Relaxed structures: Pt8CuAg

In Pt8CuAg, every Pt atom was replaced by Ni, Pd or Ir. Each began in the structure of Pt8CuAg, and the atoms and the lattice relaxed within its symmetry.

Ni8CuAg (P4/m), spin-polarized, relaxed in PBEsol:
{"group": "P4/m", "cell": {"a": 5.606, "c": 3.529}, "sites": [["Ag", "1a", 0, 0, 0], ["Cu", "1d", 0.5, 0.5, 0.5], ["Ni", "4j", 0.2016, 0.4086, 0], ["Ni", "4k", 0.1051, 0.687, 0.5]]}

Pd8CuAg (P4/m), relaxed in PBEsol:
{"group": "P4/m", "cell": {"a": 6.115, "c": 3.865}, "sites": [["Ag", "1a", 0, 0, 0], ["Cu", "1d", 0.5, 0.5, 0.5], ["Pd", "4j", 0.204, 0.4031, 0], ["Pd", "4k", 0.1092, 0.6952, 0.5]]}

Ir8CuAg (P4/m), relaxed in PBEsol:
{"group": "P4/m", "cell": {"a": 6.057, "c": 3.823}, "sites": [["Ag", "1a", 0, 0, 0], ["Cu", "1d", 0.5, 0.5, 0.5], ["Ir", "4j", 0.2009, 0.4014, 0], ["Ir", "4k", 0.1056, 0.69, 0.5]]}

Ni8CuAg (P4/m), held on the lattice of Pt8CuAg, spin-polarized, relaxed in r2SCAN:
{"group": "P4/m", "cell": {"a": 6.223, "c": 3.902}, "sites": [["Ag", "1a", 0, 0, 0], ["Cu", "1d", 0.5, 0.5, 0.5], ["Ni", "4j", 0.2025, 0.4184, 0], ["Ni", "4k", 0.1074, 0.6647, 0.5]]}

Ni8CuAg (P4/m), held on the lattice of Pt8CuAg, spin-polarized, relaxed in PBEsol:
{"group": "P4/m", "cell": {"a": 6.172, "c": 3.891}, "sites": [["Ag", "1a", 0, 0, 0], ["Cu", "1d", 0.5, 0.5, 0.5], ["Ni", "4j", 0.1965, 0.4162, 0], ["Ni", "4k", 0.1063, 0.6691, 0.5]]}
